Relaxed structures: Ag2PdCoF6

Films of Ag2PdCoF6 with (110) faces were cut to different thicknesses. Each has the bulk's composition, and bare surfaces. Indices refer to the conventional cell of the ordered crystal (P-1). The in-plane lattice was held at the bulk's, and all atoms relaxed.

Ag2PdCoF6 (P-1), spin-polarized, relaxed in r2SCAN:
{"group": "P-1", "cell": {"a": 4.793, "b": 5.409, "c": 5.811, "alpha": 64.35, "beta": 75.9, "gamma": 88.73}, "sites": [["Ag", "2i", 0.2773, 0.7111, 0.5318], ["Co", "1a", 0, 0, 0], ["F", "2i", 0.1318, 0.6085, 0.1647], ["F", "2i", 0.2377, 0.1139, 0.638], ["F", "2i", 0.2993, 0.1362, 0.1088], ["Pd", "1e", 0.5, 0.5, 0]]}

The (110) surface of Ag2PdCoF6 (P-1), 6.4 Å film, spin-polarized, relaxed in PBEsol:
20
Lattice="5.6288 0.0006 0 -0.9649 7.1251 0 0 0 18.9627" pbc="T T F"
F 4.679 4.361 6.511
F 1.971 4.33 6.836
F 3.155 1.792 7.065
Co 3.5 3.688 7.7
Ag 0.514 5.735 7.76
Pd 3.908 0.09 7.898
Ag 0.911 1.322 8.038
F 5.022 2.976 8.711
F 3.72 5.491 8.673
F 2.386 3.156 9.143
F 3.176 0.593 9.82
F 0.539 0.773 10.252
F 0.877 5.383 10.29
Ag 4.651 2.427 10.925
Pd 1.654 3.659 11.064
Ag 4.083 5.139 11.203
Co 2.061 0.061 11.263
F 2.407 1.957 11.898
F 2.626 6.545 12.127
F -0.082 6.513 12.451

The (110) surface of Ag2PdCoF6 (P-1), 6.4 Å film, spin-polarized, relaxed in r2SCAN:
20
Lattice="5.8095 -0.0701 0 -1.0854 7.0624 0 0 0 18.9627" pbc="T T F"
F 4.814 4.274 6.467
F 2.044 4.221 6.932
F 3.25 1.794 7.067
Co 3.662 3.635 7.674
Pd 4.131 0.088 7.852
Ag 0.561 5.611 7.909
Ag 1.051 1.439 8.108
F 3.928 5.432 8.616
F 5.214 2.942 8.697
F 2.639 3.185 9.252
F 3.055 0.455 9.71
F 0.48 0.698 10.265
F 0.68 5.27 10.347
Ag 4.642 2.201 10.855
Pd 1.562 3.552 11.111
Ag 4.047 5.091 11.054
Co 2.031 0.005 11.288
F 2.443 1.845 11.895
F 2.564 6.481 12.031
F -0.206 6.428 12.495

The (110) surface of Ag2PdCoF6 (P-1), 9.6 Å film, spin-polarized, relaxed in PBEsol:
30
Lattice="5.6288 0.0006 0 -0.9649 7.1251 0 0 0 22.1709" pbc="T T F"
F 4.752 4.51 6.6
F 1.969 4.208 7.047
F 3.304 1.847 7.068
Ag 0.576 5.925 7.614
Co 3.565 3.75 7.819
Pd 4.027 0.128 7.878
Ag 0.968 1.507 7.886
F 4.998 3.045 8.849
F 3.726 5.525 8.767
F 2.337 3.065 9.341
F 3.429 0.655 9.811
F 0.678 0.675 10.014
F 1.006 5.382 10.258
Co 2.153 0.124 11.085
Ag 4.806 2.3 11.061
Pd 1.671 3.687 11.085
Ag 4.165 5.074 11.11
F 2.336 1.992 11.912
F 2.664 6.698 12.157
F -0.087 6.718 12.36
F 1.005 4.308 12.83
F 3.973 4.329 13.322
F 5.244 1.849 13.404
Pd 0.28 0.121 14.293
Ag 2.374 5.867 14.285
Co -0.223 3.623 14.352
Ag 2.766 1.449 14.557
F 1.373 3.165 15.124
F 0.038 5.526 15.103
F 4.219 2.864 15.571

The (110) surface of Ag2PdCoF6 (P-1), 12.8 Å film, spin-polarized, relaxed in PBEsol:
40
Lattice="5.6288 0.0006 0 -0.9649 7.1251 0 0 0 25.379" pbc="T T F"
F 4.762 4.517 6.564
F 1.985 4.262 6.985
F 3.249 1.864 7.057
Ag 0.583 5.931 7.563
Co 3.557 3.762 7.766
Pd 3.984 0.167 7.883
Ag 0.939 1.458 7.963
F 3.729 5.557 8.715
F 4.997 3.048 8.794
F 2.319 3.081 9.292
F 3.458 0.634 9.869
F 0.661 0.709 10.171
F 1.024 5.422 10.296
Ag 4.78 2.461 11.025
Ag 4.136 5.259 10.989
Pd 1.732 3.712 11.072
Co 2.169 0.155 11.171
F 2.406 2.022 11.948
F 2.636 6.741 12.307
F -0.072 6.672 12.515
F 1.194 4.326 12.865
F 4.114 4.257 13.072
F 5.31 1.851 13.431
Co -0.082 3.718 14.209
Pd 0.354 0.16 14.307
Ag 2.936 1.412 14.354
Ag 2.614 5.739 14.39
F 0.097 5.576 15.083
F 1.426 3.163 15.208
F 4.257 3.239 15.51
F 5.396 0.792 16.087
F 2.718 0.825 16.585
F 3.021 5.442 16.664
Ag 1.148 2.414 17.416
Pd 3.731 3.707 17.496
Co 4.158 0.111 17.613
Ag 0.539 5.067 17.816
F 4.466 2.01 18.322
F -0.864 6.736 18.394
F 1.989 6.482 18.815

The (110) surface of Ag2PdCoF6 (P-1), 12.8 Å film, spin-polarized, relaxed in r2SCAN:
40
Lattice="5.8095 -0.0701 0 -1.0854 7.0624 0 0 0 25.379" pbc="T T F"
F 4.767 4.307 6.57
F 3.191 1.81 7.043
F 1.884 4.145 7.133
Co 3.542 3.643 7.757
Pd 4.009 0.114 7.877
Ag 0.846 1.581 7.905
Ag 0.385 5.755 7.912
F 3.736 5.431 8.663
F 5.034 3.004 8.815
F 2.411 2.951 9.358
F 0.813 0.488 9.98
F 3.728 0.514 9.969
F 1.051 5.274 10.298
Ag 4.081 5.443 10.963
Ag 4.938 2.324 11.05
Pd 1.771 3.611 11.109
Co 2.283 0.084 11.19
F 2.438 1.958 11.989
F -0.197 6.626 12.491
F 2.558 6.739 12.533
F 4.271 4.059 12.846
F 1.217 4.243 12.888
F 5.476 1.777 13.39
Co -0.178 3.721 14.189
Pd 0.334 0.195 14.27
Ag 2.976 1.411 14.329
Ag 2.748 5.355 14.416
F -0.032 5.595 15.081
F 4.186 3.221 15.41
F 1.291 3.317 15.399
F 5.503 0.785 16.021
F 2.88 0.732 16.564
F 3.093 5.367 16.716
Ag 1.259 2.224 17.474
Pd 3.905 3.622 17.503
Ag 0.634 5.113 17.467
Co 4.373 0.092 17.622
F -0.864 6.723 18.246
F 4.724 1.926 18.336
F 2.062 6.491 18.809
